Crystal record: Ir8Te5S7 (P1)

This crystal was modelled from Ir2S3 (Pbcn) by replacing 41.7% of the S by Te in an ordered pattern.

Quantum ESPRESSO relaxed the cell in PBEsol, with GBRV 1.5 ultrasoft PBEsol pseudopotentials, cutoffs of 45 Ry for the orbitals and 360 Ry for the density, and Gaussian smearing of 0.02 eV. That geometry also served for the hybrid HSE06 (VASP).

Computing times, on virtual CPUs of a shared Intel Xeon server
Method | k-points | One run
PBEsol (Quantum ESPRESSO) | 3×4×3 | 6.9 min on 8 CPUs
r2SCAN (VASP) | 3×4×3 | not given
r2SCAN-L (VASP) | 3×4×3 | not given
HSE06 (VASP) | 2×2×2 | not given
One run is the wall time to compute the 20-atom cell from scratch, at fixed geometry with those k-points, plus any analysis of its bands, orbitals and charges, which differs between methods.

Spin-orbit coupling is left out of the properties listed below, though the crystal holds Ir and Te. The formation energy's elemental references include the S8 molecule.

The crystal is triclinic (P1). Its primitive cell in extended XYZ format, in Å:
20
Lattice="8.8805 0.0559 -0.0663 0.0401 6.384 -0.042 -0.0482 -0.0427 6.5279" pbc="T T T"
Te 0.115 3.467 1.643
Te 4.407 0.355 1.516
Te 7.517 5.681 3.896
Te 3.04 2.435 5.791
Te 5.784 2.486 3.885
S 0.018 2.8 4.94
S 4.364 6.071 4.734
S 1.305 0.622 2.59
S 5.769 3.998 0.592
S 3.127 3.908 2.488
S 7.611 0.745 0.688
S 1.277 5.609 5.802
Ir 0.91 1.427 0.197
Ir 7.838 4.858 6.316
Ir 3.314 1.621 3.373
Ir 5.286 4.79 2.926
Ir 5.549 1.715 6.333
Ir 3.448 4.881 0.019
Ir 8.043 1.603 3.004
Ir 1.122 4.843 3.528

At 0 K, the machine-learned potential PET-OMAD-S+D3(BJ) finds no imaginary vibration in a supercell of 80 atoms. Its PBEsol energy of mixing from Ir2S3 and Ir2Te3 in the Pbcn structure is +200 meV/atom.

Property | PBEsol | HSE06
Band gap (eV) | 0.00 | 0.50
Formation energy (eV/atom) | −0.141 | n/a
Volume per atom (Å³) | 18.50 | n/a

It has no band gap in PBEsol.